Monoclinic In3Ga2AlN6 from first principles

The starting structure is that of InN (P6_3mc), with 1/6 of the In replaced by Al and 1/3 of the In replaced by Ga in one ordered arrangement.

Method
We optimised the atoms and lattice with plane-wave PBEsol in VASP, keeping the symmetry. For comparison we relaxed it with the machine-learned potential PET-OMat-S.

Computing times, on virtual CPUs of a shared server
Method | k-points | One run
PBEsol (VASP) | 8×8×3 | 2.3 min on 4 CPUs
mBJ (VASP) | 8×8×3 | 3 min on 6 CPUs
PET-OMat-S | n/a | under 1 s on 1 CPU
One run is the wall time to compute the 12-atom cell from scratch, at fixed geometry with those k-points, plus any analysis of its bands, orbitals and charges, which differs between methods.

Structure
Monoclinic, Cm (No. 8), with a = 12.326 Å, b = 3.332 Å, c = 7.966 Å, β = 105.2°
N 2a (0.8414, 0, 0.802), 2a (0.2280, 0, 0.112), 2a (0.5314, 0, 0.164), 2a (0.9043, 0, 0.454), 2a (0.1799, 0, 0.478), 2a (0.5708, 0, 0.735)
Al 2a (0.1144, 0, 0.230)
Ga 2a (0.7731, 0, 0.552), 2a (0.0578, 0, 0.602)
In 2a (0.7184, 0, 0.944), 2a (0.3922, 0, 0.286), 2a (0.4485, 0, 0.882)

Al has 4 N at 1.88 to 1.95 Å; In has 4 N at 2.12 to 2.21 Å; Ga has 4 N at 1.95 to 2.02 Å.

Properties
Method | Formation energy (eV/atom) | Bulk modulus (GPa)
PBEsol | −0.418 | n/a
PET-OMat-S | −0.340 | 142

Local-orbital LDA in the program CP2K disagrees on the formation energy, giving −0.609 eV/atom.

Stability
At 0 K, PET-OMat-S finds no imaginary vibration in a supercell of 24 atoms.